Relaxed structures: CaPdRuGe2

One point defect at a time was put into CaPdRuGe2: Ca vacancy; Ge interstitial. The perfect cell has 25 atoms. Its lattice was held, and the atoms relaxed.

A neutral Ca vacancy in CaPdRuGe2 (I-4m2), 25-atom cell, relaxed in r2SCAN:
{"group": "I-4", "cell": {"a": 9.288, "c": 10.523}, "sites": [["Ca", "8g", 0.1014, 0.6974, 0.4998], ["Ge", "4e", 0, 0, 0.3762], ["Ge", "8g", 0.0978, 0.7043, 0.8745], ["Ge", "8g", 0.0979, 0.7046, 0.1255], ["Pd", "2d", 0, 0.5, 0.75], ["Pd", "8g", 0.1003, 0.2005, 0.2539], ["Ru", "2c", 0, 0.5, 0.25], ["Ru", "8g", 0.1005, 0.2007, 0.7466]]}

A neutral Ca vacancy in CaPdRuGe2 (I-4m2), 25-atom cell, relaxed in PBEsol:
{"group": "I-4", "cell": {"a": 9.226, "c": 10.463}, "sites": [["Ca", "8g", 0.1007, 0.6976, 0.9998], ["Ge", "4e", 0, 0, 0.1228], ["Ge", "8g", 0.0973, 0.7049, 0.3756], ["Ge", "8g", 0.0974, 0.7052, 0.6244], ["Pd", "2c", 0, 0.5, 0.25], ["Pd", "8g", 0.1005, 0.2007, 0.7544], ["Ru", "2d", 0, 0.5, 0.75], ["Ru", "8g", 0.1008, 0.2008, 0.2461]]}

A neutral Ge interstitial in CaPdRuGe2 (I-4m2), 25-atom cell, relaxed in r2SCAN:
26
Lattice="2.0769 -6.2308 -5.2614 6.2308 2.0769 -5.2614 6.2308 2.0769 5.2614" pbc="T T T"
Ru 6.233 -4.15 -7.856
Pd 8.308 -2.077 -7.809
Ca 2.083 -6.206 -5.254
Ca 5.671 -2.105 -5.234
Ge 8.308 -2.077 -5.192
Ca 10.945 -2.049 -5.234
Ge 4.112 -4.172 -3.911
Ge 4.154 0 -3.894
Ge 12.504 0.018 -3.911
Ge 8.31 0.189 -3.918
Ru 8.308 -2.077 -2.777
Pd 6.236 -4.147 -2.636
Ru 4.151 -2.081 -2.595
Pd 6.239 -0.016 -2.649
Pd 10.379 -0.007 -2.636
Ru 8.298 2.133 -2.557
Ge 6.287 -2.051 -1.334
Ge 10.329 -2.103 -1.334
Ge 2.084 -1.972 -1.264
Ge 6.224 1.972 -1.264
Ge 10.385 2.077 -1.312
Ca 4.154 0 0
Ca 8.302 -0.025 0.008
Ge 6.229 1.888 1.344
Pd 8.299 2.093 2.612
Ru 6.241 -0.056 2.705

A neutral Ge interstitial in CaPdRuGe2 (I-4m2), 25-atom cell, relaxed in PBEsol:
26
Lattice="2.0631 -6.1893 -5.2315 6.1893 2.0631 -5.2315 6.1893 2.0631 5.2315" pbc="T T T"
Ru 6.191 -4.121 -7.81
Pd 8.252 -2.063 -7.751
Ca 5.635 -2.099 -5.199
Ge 8.252 -2.063 -5.178
Ca 10.87 -2.027 -5.199
Ge 4.079 -4.147 -3.901
Ge 4.126 0 -3.889
Ge 12.426 0.021 -3.901
Ge 8.261 0.196 -3.905
Ru 8.252 -2.063 -2.773
Pd 6.19 -4.119 -2.618
Ru 4.125 -2.068 -2.579
Pd 6.198 -0.025 -2.648
Pd 10.314 -0.008 -2.618
Ru 8.241 2.122 -2.529
Ge 10.255 -2.09 -1.314
Ge 6.25 -2.036 -1.314
Ge 2.075 -1.936 -1.251
Ge 6.177 1.936 -1.251
Ge 10.315 2.063 -1.288
Ca 8.252 -4.104 0.008
Ca 4.126 0 0.003
Ca 8.253 -0.023 0.008
Ge 6.18 1.867 1.327
Pd 8.244 2.088 2.584
Ru 6.201 -0.059 2.702
